YAlN2 (P2/m)

YAlN2 was derived from ScAlN2 (P2/m; itself made from ScN by substitution) by replacing Sc by Y.

The geometry is from PBEsol (our DFT code, 420 eV cutoff) under symmetry constraints. Single-point runs followed with G0W0@HSE06 (VASP). Values from the machine-learned potential PET-MAD-S 1.6 follow a separate relaxation.

Computing times, on virtual CPUs of a shared AMD EPYC server
Method | k-points | One run
PBEsol (our DFT code) | 5×8×3 | 19 s on 1 CPU
r2SCAN (our DFT code) | 5×8×3 | 33 s on 1 CPU
r2SCAN-L (VASP) | 5×8×3 | not given
HSE06 (our DFT code) | 3×4×2 | 32 s on 1 CPU
HISS (our DFT code) | 3×4×2 | 36 s on 1 CPU
G0W0@HSE06 (VASP) | 2×4×2 | not given
evGW@r2SCAN (VASP) | 2×4×2 | not given
PET-MAD-S 1.6 | n/a | under 1 s on 1 CPU
One run is the wall time to compute the 12-atom cell from scratch, at fixed geometry with those k-points, plus any analysis of its bands, orbitals and charges, which differs between methods.

A machine-learned potential finds that this structure, once disturbed, distorts and gains at least 132 meV per atom. The G0W0@HSE06 gap is rough, as its basis and k-mesh aren't fully converged.

{"space_group": "P2/m (No. 10)", "abc_angstrom": [5.564, 3.184, 7.813], "angles": [90, 90.8, 90], "sites": [["N", "1c", 0, 0, 0.5], ["N", "2m", 0.6357, 0, 0.1549], ["N", "1h", 0.5, 0.5, 0.5], ["N", "2n", 0.2007, 0.5, 0.1747], ["Al", "2m", 0.3402, 0, 0.3179], ["Al", "1e", 0.5, 0.5, 0], ["Y", "1a", 0, 0, 0], ["Y", "2n", 0.1808, 0.5, 0.6629]]}

Property | PBEsol | G0W0@HSE06 | PET-MAD-S 1.6
Band gap (eV) | 0.70 | 1.94 | n/a
Formation energy (eV/atom) | −1.323 | n/a | −1.453
Volume per atom (Å³) | 11.53 | n/a | 11.64
Bulk modulus (GPa) | 181 | n/a | 174

In PBEsol the gap is direct; the valence edge is mainly N p; the conduction edge is mainly Y d. evGW@r2SCAN tends to overestimate gaps. The self-consistent evGW@r2SCAN in the program VASP gives a band gap of 1.72 eV. The hybrid HISS in our DFT code disagrees on the band gap, giving 2.45 eV.

At 0 K, PBEsol finds it unstable, with imaginary vibration at the zone centre (down to 264i cm⁻¹).